Computed properties of Ta2W3CrN6 (C2/m)

Ta2W3CrN6 was built from Ta2Mo3CrN6 (C2/m; itself made from MoN by substitution) by replacing Mo by W.

VASP relaxed the cell in r2SCAN, with PBE PAW potentials (N, Cr, Ta_pv, W_sv), a 520 eV cutoff, Gaussian smearing of 0.1 eV. A copy was also relaxed with PBEsol (VASP) and the machine-learned potential PET-OMat-S.

Computing times, on virtual CPUs of a shared Intel Xeon server
Method | k-points | One run
r2SCAN (VASP) | 10×5×10 | not given
PBEsol (VASP) | 10×5×10 | not given
MS-B86bl (VASP) | 10×5×10 | not given
PET-OMat-S | n/a | under 1 s on 1 CPU
PBEsol+DMFT (w2dynamics) | 12×6×12 | 17 min on 8 CPUs
One run is the wall time to compute the 12-atom cell from scratch, at fixed geometry with those k-points, plus any analysis of its bands, orbitals and charges, which differs between methods. DMFT's k-points and times are for primitive cells, which can have fewer atoms, and one run covers its bands and all the iterations of its loop.

The properties listed below are for a state with no moment on Cr. The density of states is a broadened average over interpolated bands, and can be 20% or more from the value at the Fermi level itself. The k-mesh alone can make changes of about 3% in the density of states, so its trend here is hardly resolved.

data_Ta2W3CrN6
_symmetry_space_group_name_H-M 'C2/m'
_symmetry_Int_Tables_number 12
_cell_length_a 14.759
_cell_length_b 2.856
_cell_length_c 5.721
_cell_angle_alpha 90
_cell_angle_beta 90.04
_cell_angle_gamma 90
loop_
_atom_site_label
_atom_site_fract_x
_atom_site_fract_y
_atom_site_fract_z
N1 0.1106 0 0.749
N2 0.5527 0 0.2558
N3 0.2227 0 0.2552
Cr1 0 0 0.5
W1 0.3344 0 0.001
W2 0 0 0
Ta1 0.34 0 0.5017

Property | r2SCAN | PBEsol | PET-OMat-S
Formation energy (eV/atom) | −0.572 | −0.703 | −0.549
Volume per atom (Å³) | 10.05 | 9.88 | 10.11
Bulk modulus (GPa) | n/a | n/a | 357
Density of states within 0.4 eV of E_F (states/eV per atom) | 0.39 | 0.42 | n/a

It has no band gap in r2SCAN, and the states at the Fermi level are mainly W d and Cr d. Dynamical mean-field theory (PBEsol+DMFT in w2dynamics; U = 5.7 eV and J = 0.7 eV on Cr d; a static U of 6 eV on N p) describes the paramagnet at 600 K. Such results depend on U and J, and some true Mott insulators stay metals. The paramagnet is a Fermi liquid. It has a mass enhancement of 1.2 and no large unscreened d moment.

At 0 K, PET-OMat-S finds it unstable, with imaginary vibration in a supercell of 24 atoms (down to 87i cm⁻¹).